Relaxed structures: W2Mo2SeTe7

Biaxial strain was applied to W2Mo2SeTe7 in the (0001) plane. Positive strain is tensile. The atoms and the rest of the lattice relaxed, so that the only stress is the imposed one.

W2Mo2SeTe7 (P3m1), -2% biaxial strain in the (0001) plane, relaxed in rev-vdW-DF2 (Quantum ESPRESSO):
{"group": "P3m1", "cell": {"a": 3.446, "c": 28.265}, "sites": [["Mo", "1b", "1/3", "2/3", 0.6271], ["Mo", "1c", "2/3", "1/3", 0.3741], ["Se", "1b", "1/3", "2/3", 0.9384], ["Te", "1b", "1/3", "2/3", 0.3083], ["Te", "1b", "1/3", "2/3", 0.4398], ["Te", "1b", "1/3", "2/3", 0.8147], ["Te", "1c", "2/3", "1/3", 0.0548], ["Te", "1c", "2/3", "1/3", 0.1869], ["Te", "1c", "2/3", "1/3", 0.5613], ["Te", "1c", "2/3", "1/3", 0.6927], ["W", "1b", "1/3", "2/3", 0.1209], ["W", "1c", "2/3", "1/3", 0.8811]]}

W2Mo2SeTe7 (P3m1), -1% biaxial strain in the (0001) plane, relaxed in rev-vdW-DF2 (Quantum ESPRESSO):
{"group": "P3m1", "cell": {"a": 3.482, "c": 28.12}, "sites": [["Mo", "1b", "1/3", "2/3", 0.6269], ["Mo", "1c", "2/3", "1/3", 0.3741], ["Se", "1b", "1/3", "2/3", 0.9381], ["Te", "1b", "1/3", "2/3", 0.3085], ["Te", "1b", "1/3", "2/3", 0.4396], ["Te", "1b", "1/3", "2/3", 0.8147], ["Te", "1c", "2/3", "1/3", 0.0552], ["Te", "1c", "2/3", "1/3", 0.1869], ["Te", "1c", "2/3", "1/3", 0.5613], ["Te", "1c", "2/3", "1/3", 0.6924], ["W", "1b", "1/3", "2/3", 0.1211], ["W", "1c", "2/3", "1/3", 0.881]]}

W2Mo2SeTe7 (P3m1), +1% biaxial strain in the (0001) plane, relaxed in rev-vdW-DF2 (Quantum ESPRESSO):
{"group": "P3m1", "cell": {"a": 3.552, "c": 27.827}, "sites": [["Mo", "1b", "1/3", "2/3", 0.6269], ["Mo", "1c", "2/3", "1/3", 0.3741], ["Se", "1b", "1/3", "2/3", 0.9379], ["Te", "1b", "1/3", "2/3", 0.3088], ["Te", "1b", "1/3", "2/3", 0.4393], ["Te", "1b", "1/3", "2/3", 0.8151], ["Te", "1c", "2/3", "1/3", 0.0556], ["Te", "1c", "2/3", "1/3", 0.1865], ["Te", "1c", "2/3", "1/3", 0.5616], ["Te", "1c", "2/3", "1/3", 0.6921], ["W", "1b", "1/3", "2/3", 0.1211], ["W", "1c", "2/3", "1/3", 0.881]]}

W2Mo2SeTe7 (P3m1), +2% biaxial strain in the (0001) plane, relaxed in rev-vdW-DF2 (Quantum ESPRESSO):
{"group": "P3m1", "cell": {"a": 3.587, "c": 27.7}, "sites": [["Mo", "1b", "1/3", "2/3", 0.6268], ["Mo", "1c", "2/3", "1/3", 0.3742], ["Se", "1b", "1/3", "2/3", 0.9378], ["Te", "1b", "1/3", "2/3", 0.3091], ["Te", "1b", "1/3", "2/3", 0.4392], ["Te", "1b", "1/3", "2/3", 0.8152], ["Te", "1c", "2/3", "1/3", 0.0558], ["Te", "1c", "2/3", "1/3", 0.1864], ["Te", "1c", "2/3", "1/3", 0.5616], ["Te", "1c", "2/3", "1/3", 0.6918], ["W", "1b", "1/3", "2/3", 0.1211], ["W", "1c", "2/3", "1/3", 0.881]]}

W2Mo2SeTe7 (P3m1), +2% biaxial strain in the (0001) plane, other dimensions held, relaxed in rev-vdW-DF2 (Quantum ESPRESSO):
{"group": "P3m1", "cell": {"a": 3.587, "c": 27.969}, "sites": [["Mo", "1b", "1/3", "2/3", 0.6268], ["Mo", "1c", "2/3", "1/3", 0.3742], ["Se", "1b", "1/3", "2/3", 0.9371], ["Te", "1b", "1/3", "2/3", 0.3096], ["Te", "1b", "1/3", "2/3", 0.4386], ["Te", "1b", "1/3", "2/3", 0.8157], ["Te", "1c", "2/3", "1/3", 0.0565], ["Te", "1c", "2/3", "1/3", 0.1859], ["Te", "1c", "2/3", "1/3", 0.5623], ["Te", "1c", "2/3", "1/3", 0.6913], ["W", "1b", "1/3", "2/3", 0.1212], ["W", "1c", "2/3", "1/3", 0.8809]]}
